BaCr4Bi12 (Immm)

The starting structure is that of BaFe4Sb12 (Im-3), with Fe replaced by Cr, and Sb replaced by Bi.

VASP relaxed the atoms and the lattice in PBE, with PBE PAW potentials (Cr_pv, Ba_sv_GW, Bi), a 520 eV cutoff, Gaussian smearing of 0.1 eV and 4×4×4 k-points along the computed cell's own vectors. The spins are collinear and spin–orbit coupling is left out, so no moment has an orbital part. An atom's moment is the part within a sphere round it, so the atoms' moments needn't add up to the cell's. In a test, such moments on V to Ni lay typically 0.2 to 0.4 μB from measured ordered moments. In a test, a search of spin orders like the one below ended with antiparallel spins for three in four known antiferromagnets, and with parallel ones for seven in eight ferromagnets.

Computing times, on virtual CPUs of a shared Intel Xeon server
Method | k-points | Work | Runs | Total CPU time
PBE (VASP) | 4×4×4 | 1 cell of 17 atoms, relaxed | 6 | 2.9 h
A total includes any relaxation, mostly from another method's geometry, and further runs for band edges, spin states, other properties or references, whose cells and meshes can differ.

The relaxed crystal lies within 0.1 Å of the higher symmetry Im-3. In a test of crystals so near a higher symmetry, about one in twenty had stopped over 1 meV per atom short of its minimum. The PBE formation energy is against the pure elements, each relaxed by the same method, and has no fitted corrections. In a test on known compounds, such values lay typically 0.05 eV per atom from measured enthalpies, and over 0.18 in one case of ten.

Property | Method and value
Net spin moment of the 17-atom cell | PBE gives 0.00 μB
Formation energy | PBE gives 0.089 eV/atom
Volume | PBE gives 29.81 Å³ per atom

In PBE the state given has antiparallel spins that cancel, and no gap or one of under 0.1 eV. Its spins started with sizes of 3 μB on Cr. The crystal was first relaxed from a start with parallel spins, and two other patterns of signs were then tried at that geometry. The lower lay 52 meV per atom of Cr below the first state, so it was relaxed in its turn and is the one given. The first had parallel spins, with a net moment of 11.22 μB for this cell. An order that wasn't tried may lie lower. The relaxation kept the symmetry of the atoms and their starting spins. Any distortions of under 0.02 Å were then averaged out. The crystal started in the space group Im-3 and ended in Immm. That change may belong to this one state at 0 K, and need not be seen in a sample.

As the formation energy is positive, the crystal is unstable against its elements in this method.

The crystal is orthorhombic (Immm). Its 17-atom cell in fractional coordinates:
a, b, c = 8.699, 8.699, 8.699 Å; α, β, γ = 109.5°, 109.53°, 109.38°
Cr 0 0 0.5
Cr 0.5 0 0
Cr 0 0.5 0
Cr 0.5 0.5 0.5
Ba 0 0 0
Bi 0.3402 0.1825 0.8423
Bi 0.6598 0.8175 0.1577
Bi 0.6598 0.5022 0.8423
Bi 0.3402 0.4978 0.1577
Bi 0.1843 0.8435 0.3408
Bi 0.8157 0.1565 0.6592
Bi 0.5026 0.8435 0.6592
Bi 0.4974 0.1565 0.3408
Bi 0.8432 0.3404 0.1836
Bi 0.1568 0.6596 0.8164
Bi 0.8432 0.6596 0.5028
Bi 0.1568 0.3404 0.4972

Spin moments in μB, in the same order of atoms:
PBE: 3.16 3.16 −3.16 −3.16 0.00 −0.20 −0.20 0.20 0.20 0.00 0.00 0.00 0.00 0.00 0.00 0.00 0.00